Computed properties of CaSnSi2O7 (C2)

CaSnSi2O7 was modelled from CaZrSi2O7 (C2) by replacing Zr by Sn.

Our DFT code relaxed the cell in r2SCAN, with our DFT code's soft PAW datasets, plane waves to 500 eV, Gaussian smearing of 0.02 eV. That geometry also served for the hybrid HSE06 (our DFT code) and the hybrid DD-RSH-CAM (VASP). A copy was also relaxed with PBEsol (our DFT code).

Computing times, on virtual CPUs of a shared AMD EPYC server
Method | k-points | One run
r2SCAN (our DFT code) | 5×5×6 | 88 s on 1 CPU
PBEsol (our DFT code) | 5×5×6 | 51 s on 1 CPU
r2SCAN+D3(BJ) (our DFT code) | 5×5×6 | 41 s on 1 CPU
HSE06 (our DFT code) | 3×3×3 | 48 s on 1 CPU
DD-RSH-CAM (VASP) | 3×3×3 | not given
HSE06+BSE (VASP) | 5×5×5 | not given
One run is the wall time to compute the 11-atom cell from scratch, at fixed geometry with those k-points, plus any analysis of its bands, orbitals and charges, which differs between methods. One run of DD-RSH-CAM (VASP) leaves out the run for its permittivity. The time of a method with +BSE in its name includes its semilocal bands and screening, but not the run whose gap it borrows.

DD-RSH-CAM is a range-separated dielectric-dependent hybrid on PBE, with full exact exchange at short range and a share 1/ε∞ at long range. Its range is here the published mean, and isn't fitted. By the cell's electronic permittivity in r2SCAN, 1/ε∞ is 32.9%.

Property | Method and value
Band gap (eV) | r2SCAN gives 4.34, HSE06 gives 5.49, PBEsol gives 3.51, DD-RSH-CAM gives 7.78
Formation energy (eV/atom) | r2SCAN gives −2.816, PBEsol gives −2.651
Volume per atom (Å³) | r2SCAN gives 12.02, PBEsol gives 12.05
Mean static permittivity | r2SCAN gives 9.4, PBEsol gives 9.7
Bulk modulus (GPa) | PBEsol gives 141
Harmonic-mean electron mass (m_e) | r2SCAN gives 0.464, PBEsol gives 0.455
Mean electronic permittivity | r2SCAN gives 3.04, PBEsol gives 3.30
Shear modulus (GPa) | PBEsol gives 62
Debye temperature from elasticity (K) | PBEsol gives 564
Highest TO phonon at Γ (cm⁻¹) | r2SCAN gives 1025, PBEsol gives 1005

In r2SCAN the gap is nearly direct; the valence edge is mainly O p. Excitons were added by the Bethe-Salpeter equation (HSE06+BSE, in VASP), on PBEsol bands moved rigidly to the gap of HSE06. The equation's k-mesh and limited bands can put its refractive index 5% off, or 10% near the absorption edge. HSE06's gap is often 1 to 3 eV too narrow in a wide-gap crystal, and about 1 eV in a thin film, which puts the excitons too low by as much, and an index up to 15% too high. In HSE06+BSE, the mean refractive index at 589 nm is 1.83.

At 0 K, r2SCAN finds no imaginary vibration at the zone centre.

The crystal is monoclinic, C2 (No. 5), with a = 6.824 Å, b = 8.533 Å, c = 4.629 Å, β = 101.1°. Its sites are O 2b (0, 0.226, 1/2), 4c (0.126, 0.795, 0.276), 4c (0.188, 0.450, 0.237), 4c (0.269, 0.143, 0.215); Si 4c (0.213, 0.286, 0.419); Ca 2a (0, 0.005, 0); Sn 2a (0, 0.613, 0). Ca has 4 O at 2.25 to 2.27 Å; Si has 4 O at 1.62 to 1.65 Å; Sn has 6 O at 2.04 to 2.09 Å.